Crystal record: BaMgC4 (Cmmm)

BaMgC4 was modelled from MgC2 (P42/mnm) by replacing 50% of the Mg by Ca in an ordered pattern, then replacing Ca by Ba.

We optimised the atoms and lattice with plane-wave r2SCAN in our DFT code, keeping the symmetry. We then ran the hybrid HSE06 (VASP) on the result. For comparison we relaxed it with PBEsol (our DFT code).

Computing times, on virtual CPUs of a shared AMD EPYC server
Method | k-points | One run
r2SCAN (our DFT code) | 6×6×5 | 25 s on 1 CPU
PBEsol (our DFT code) | 6×6×5 | 17 s on 1 CPU
SCAN (VASP) | 6×6×5 | not given
HSE12 (VASP) | 4×4×3 | not given
HSE06 (VASP) | 4×4×3 | not given
HSE06+BSE (VASP) | 8×8×6 | not given
One run is the wall time to compute the 6-atom cell from scratch, at fixed geometry with those k-points, plus any analysis of its bands, orbitals and charges, which differs between methods. The time of a method with +BSE in its name includes its semilocal bands and screening, but not the run whose gap it borrows.

A machine-learned potential finds that this structure, once disturbed, distorts and gains at least 160 meV per atom. The formation energy's elemental references include diamond-cubic C.

data_BaMgC4
_symmetry_space_group_name_H-M 'Cmmm'
_symmetry_Int_Tables_number 65
_cell_length_a 5.695
_cell_length_b 7.162
_cell_length_c 5.783
_cell_angle_alpha 90
_cell_angle_beta 90
_cell_angle_gamma 90
loop_
_atom_site_label
_atom_site_fract_x
_atom_site_fract_y
_atom_site_fract_z
C1 0 0.4126 0
C2 0.1098 0 0.5
Ba1 0 0 0
Mg1 0 0.5 0.5

Band gap (eV): r2SCAN gives 2.17, HSE06 gives 3.14, PBEsol gives 1.60
Formation energy (eV/atom): r2SCAN gives 0.187, PBEsol gives 0.444
Volume per atom (Å³): r2SCAN gives 19.65, PBEsol gives 19.08
Harmonic-mean electron mass (m_e): r2SCAN gives 0.542, PBEsol gives 0.534
Harmonic-mean hole mass (m_e): r2SCAN gives 1.35
Mean electronic permittivity: r2SCAN gives 3.36, PBEsol gives 3.66

In r2SCAN the gap is indirect; the valence edge is mainly C p; the conduction edge is mainly C p and Ba d. MN12-L in the program VASP has no result, as it failed a test of convergence. Excitons were added by the Bethe-Salpeter equation (HSE06+BSE, in VASP), on r2SCAN bands moved rigidly to the gap of HSE06. In tests, such excitons' binding energies lay 10 to 90% above those of published calculations. The ions are held still. In a polar crystal their screening weakens the real binding, at times severalfold if it is well under 1 eV. The equation's k-mesh and limited bands can put its refractive index 5% off, or 10% near the absorption edge. HSE06's gap is often 1 to 3 eV too narrow in a wide-gap crystal, and about 1 eV in a thin film, which puts the excitons too low by as much, and an index up to 15% too high. In HSE06+BSE, the lowest direct exciton's binding energy is 0.62 eV, the lowest bright exciton's energy is 3.00 eV and the mean refractive index at 589 nm is 1.98. The binding energy counts from the smallest direct gap, and that exciton is bright.

At 0 K, r2SCAN finds it unstable, with imaginary vibration at the zone centre (down to 239i cm⁻¹). In r2SCAN it is unstable against its elements.